Relaxed structures: YSb

Films of YSb with (001) faces were cut to different thicknesses. Each has the bulk's composition, and bare surfaces. The in-plane lattice was held at the bulk's, and all atoms relaxed.

The (001) surface of YSb (Fm-3m), 9.3 Å film, relaxed in PBE (VASP):
6
Lattice="4.3873 0 0 0 4.3873 0 0 0 19.2045" pbc="T T F"
Sb 2.194 2.194 6.404
Y 0 0 6.611
Sb 0 0 9.602
Y 2.194 2.194 9.602
Y 0 0 12.594
Sb 2.194 2.194 12.801

The (001) surface of YSb (Fm-3m), 12.4 Å film, relaxed in PBE (VASP):
8
Lattice="4.3873 0 0 0 4.3873 0 0 0 22.3068" pbc="T T F"
Sb 2.194 2.194 6.369
Y 0 0 6.645
Y 2.194 2.194 9.548
Sb 0 0 9.657
Sb 2.194 2.194 12.649
Y 0 0 12.759
Y 2.194 2.194 15.661
Sb 0 0 15.938

The (001) surface of YSb (Fm-3m), 15.5 Å film, relaxed in PBE (VASP):
10
Lattice="4.3873 0 0 0 4.3873 0 0 0 25.4091" pbc="T T F"
Sb 2.194 2.194 6.38
Y 0 0 6.626
Sb 0 0 9.626
Y 2.194 2.194 9.579
Y 0 0 12.705
Sb 2.194 2.194 12.705
Sb 0 0 15.783
Y 2.194 2.194 15.83
Y 0 0 18.783
Sb 2.194 2.194 19.029

The (001) surface of YSb (Fm-3m), 18.6 Å film, relaxed in PBE (VASP):
12
Lattice="4.3873 0 0 0 4.3873 0 0 0 28.5113" pbc="T T F"
Sb 2.194 2.194 6.372
Y 0 0 6.634
Sb 0 0 9.639
Y 2.194 2.194 9.568
Y 0 0 12.733
Sb 2.194 2.194 12.678
Sb 0 0 15.834
Y 2.194 2.194 15.779
Y 0 0 18.943
Sb 2.194 2.194 18.873
Y 2.194 2.194 21.877
Sb 0 0 22.139
